Tetragonal Rh2In2Sn from first principles

The starting structure is a calculated one from the Alexandria database (agm002352047).

How was it computed?
r2SCAN: meta-GGA DFT (our DFT code), gave the structure
HSE06: hybrid DFT (our DFT code), at the r2SCAN geometry
PBEsol: plane-wave DFT (our DFT code), relaxed for itself
MACE-MPA-0: machine-learned potential, relaxed for itself

Computing times, on virtual CPUs of a shared AMD EPYC server
Method | k-points | One run
r2SCAN (our DFT code) | 5×5×9 | 48 s on 1 CPU
r2SCAN (VASP) | 5×5×9 | not given
PBEsol (our DFT code) | 5×5×9 | 36 s on 1 CPU
r2SCAN+SOC (our DFT code) | 5×5×9 | 63 s on 2 CPUs
HSE06 (our DFT code) | 5×5×9 | 41 s on 8 CPUs
MACE-MPA-0 | n/a | under 1 s on 1 CPU
One run is the wall time to compute the 10-atom cell from scratch, at fixed geometry with those k-points, plus any analysis of its bands, orbitals and charges, which differs between methods.

HSE06 tends to make a metal's bands too wide and its moments too large, so a GGA is often nearer to measurement. The density of states is a broadened average over interpolated bands, and can be 20% or more from the value at the Fermi level itself.

What does the calculation predict?
Formation energy (eV/atom): r2SCAN gives −0.357, PBEsol gives −0.333, MACE-MPA-0 gives −0.270
Volume per atom (Å³): r2SCAN gives 18.67, PBEsol gives 18.29, MACE-MPA-0 gives 19.27
Bulk modulus (GPa): PBEsol gives 134, MACE-MPA-0 gives 106
Density of states at E_F (states/eV per atom): r2SCAN gives 0.43, HSE06 gives 0.36, PBEsol gives 0.45
Shear modulus (GPa): PBEsol gives 38, MACE-MPA-0 gives 15
Debye temperature from elasticity (K): PBEsol gives 248, MACE-MPA-0 gives 159
Highest phonon at Γ (cm⁻¹): PBEsol gives 204, MACE-MPA-0 gives 186

It has no band gap in r2SCAN. It has none in HSE06 either.

What is known of its stability?
At 0 K, PBEsol finds no imaginary vibration at the zone centre, though MACE-MPA-0 finds it unstable, with imaginary vibration in a supercell of 20 atoms (down to 34i cm⁻¹).

Where are the atoms?
{"space_group": "P4/mbm (No. 127)", "abc_angstrom": [7.03, 7.03, 3.778], "angles": [90, 90, 90], "sites": [["Rh", "4g", 0.3479, 0.1521, 0], ["In", "4h", 0.1491, 0.3509, 0.5], ["Sn", "2a", 0, 0, 0]]}